Computed properties of NbMo3Ir6Co6 (Imm2)

NbMo3Ir6Co6 was modelled from Mo2Ir3Co3 (P-6m2) by replacing 25% of the Mo by Nb in an ordered pattern.

How was it computed?
We optimised the atoms and lattice with plane-wave r2SCAN in VASP, keeping the symmetry. For comparison we relaxed it with PBEsol (VASP) and the machine-learned potential PET-OMat-S.

Computing times, on virtual CPUs of a shared Intel Xeon server
Method | k-points | One run
r2SCAN (VASP) | 7×7×7 | 13 min on 16 CPUs
PBEsol (VASP) | 7×7×7 | 5 min on 16 CPUs
PET-OMat-S | n/a | under 1 s on 1 CPU
One run is the wall time to compute the 16-atom cell from scratch, at fixed geometry with those k-points, plus any analysis of its bands, orbitals and charges, which differs between methods.

r2SCAN tends to overstate a metal's moments. Bulk NbMo3Ir6Co6 was computed with parallel spins. At its relaxed geometry under PBEsol, one antiparallel start ends within 15 meV per magnetic atom, so the true order is left open. That test may not hold for r2SCAN, which finds much larger moments.

Where are the atoms?
data_NbMo3Ir6Co6
_symmetry_space_group_name_H-M 'Imm2'
_symmetry_Int_Tables_number 44
_cell_length_a 5.382
_cell_length_b 8.567
_cell_length_c 9.321
_cell_angle_alpha 90
_cell_angle_beta 90
_cell_angle_gamma 90
loop_
_atom_site_label
_atom_site_fract_x
_atom_site_fract_y
_atom_site_fract_z
Co1 0.2509 0 0.2479
Co2 0.2474 0 0.7509
Co3 0.5 0 0.003
Co4 0 0 0.4992
Nb1 0.5 0 0.4999
Mo1 0 0 0.0002
Mo2 0 0.2493 0.6666
Ir1 0.2444 0.2525 0.4148
Ir2 0 0.2479 0.1705

What does the calculation predict?
Formation energy (eV/atom): r2SCAN gives −0.219, PBEsol gives −0.261, PET-OMat-S gives −0.246
Spin moment per atom (μB): r2SCAN gives 0.46, PBEsol gives 0.17
Volume per atom (Å³): r2SCAN gives 13.43, PBEsol gives 13.00, PET-OMat-S gives 13.45
Bulk modulus (GPa): PET-OMat-S gives 267

It has no band gap in r2SCAN, and the states at the Fermi level are mainly Co d and Ir d.

What is known of its stability?
At 0 K, PET-OMat-S finds no imaginary vibration in a supercell of 32 atoms.